BaNbMnP2 (I-4m2)

BaNbMnP2 was modelled from BaNbMnAs2 (I-4m2; itself made from BaCr2As2 by substitution) by replacing As by P.

How was it computed?
GPAW relaxed the cell in PBEsol, with GPAW's PBE PAW data sets, plane waves to 550 eV, Gaussian smearing of 0.1 eV. A copy was also relaxed with the machine-learned potential SevenNet-0.

Computing times, on virtual CPUs of a shared server
Method | k-points | One run
PBEsol (GPAW) | 9×9×9 | 2.7 min on 8 CPUs
SevenNet-0 | n/a | under 1 s on 1 CPU
One run is the wall time to compute the 5-atom cell from scratch, at fixed geometry with those k-points, plus any analysis of its bands, orbitals and charges, which differs between methods.

The density of states is a broadened average over interpolated bands, and can be 20% or more from the value at the Fermi level itself. The formation energy's elemental references include antiferromagnetic fcc Mn and orthorhombic P. The spins were started parallel, and another order may lie lower.

Where are the atoms?
The crystal is tetragonal (I-4m2). Its primitive cell in POSCAR format:
BaNbMnP2
1.0
0 -3.8948 0
-3.8948 0 0
1.9474 -1.9474 -6.639
Mn P Nb Ba
1 2 1 1
Direct
0.25 0.25 0.5
0.3605 0.6395 0.2789
0.6395 0.3605 0.7211
0.75 0.75 0.5
0 0 0

What does the calculation predict?
Property | Method and value
Formation energy (eV/atom) | PBEsol gives −0.820, SevenNet-0 gives −0.737
Spin moment per atom (μB) | PBEsol gives 0.35
Volume per atom (Å³) | PBEsol gives 20.14, SevenNet-0 gives 20.58
Bulk modulus (GPa) | SevenNet-0 gives 68
Density of states at E_F (states/eV per atom) | PBEsol gives 0.53

It has no band gap in PBEsol, and the states at the Fermi level are mainly Mn d and Nb d.

What is known of its stability?
At 0 K, SevenNet-0 finds no imaginary vibration in a supercell of 20 atoms.